Relaxed structures: FeSeS

Films of FeSeS with (100) faces were cut to different thicknesses. Each has the bulk's composition, and bare surfaces. Indices refer to the conventional cell of the ordered crystal (Pmn21). The in-plane lattice was held at the bulk's, and all atoms relaxed.

The (100) surface of FeSeS (Pmn21), 3.5 Å film, relaxed in PBEsol (VASP) (doubtful):
6
Lattice="4.5573 0 0 0 5.5182 0 0 0 14.7271" pbc="T T F"
Se 2.279 4.139 6.119
S 4.557 1.379 6.276
Fe 1.085 0 7.364
Fe 3.472 2.759 7.364
S 0.001 4.138 8.451
Se 2.278 1.38 8.608

The (100) surface of FeSeS (Pmn21), 5.2 Å film, relaxed in PBEsol (VASP) (doubtful):
9
Lattice="4.5573 0 0 0 5.5182 0 0 0 16.4542" pbc="T T F"
Se 2.54 4.718 6.457
S 4.308 0.8 6.599
Fe 3.507 2.738 6.95
Se 1.944 1.992 8.227
S 0.29 3.59 8.227
Fe 1.064 5.498 8.227
Fe 3.507 2.738 9.504
S 4.308 0.8 9.856
Se 2.54 4.718 9.998

The (100) surface of FeSeS (Pmn21), 6.9 Å film, relaxed in PBEsol (VASP) (doubtful):
12
Lattice="4.5573 0 0 0 5.5182 0 0 0 18.1814" pbc="T T F"
Se 2.504 4.745 6.388
S 4.323 0.793 6.552
Fe 3.502 2.747 6.804
Fe 1.047 5.495 8.194
Se 2.068 2.03 8.293
S 0.161 3.505 8.302
S 4.397 0.745 9.879
Se 2.489 4.789 9.888
Fe 3.51 2.736 9.987
Fe 1.055 5.506 11.377
S 0.235 3.552 11.629
Se 2.053 1.986 11.794

The (100) surface of FeSeS (Pmn21), 8.6 Å film, relaxed in PBEsol (VASP) (doubtful):
15
Lattice="4.5573 0 0 0 5.5182 0 0 0 19.9085" pbc="T T F"
Se 2.505 4.755 6.385
S 4.335 0.78 6.554
Fe 3.515 2.748 6.793
Fe 1.058 5.49 8.212
Se 2.075 2.023 8.265
S 0.158 3.523 8.29
S 4.411 0.706 9.954
Fe 3.523 2.748 9.954
Se 2.452 4.81 9.954
Se 2.075 2.023 11.643
S 0.158 3.523 11.619
Fe 1.058 5.49 11.696
Fe 3.515 2.748 13.115
S 4.335 0.78 13.355
Se 2.505 4.755 13.523
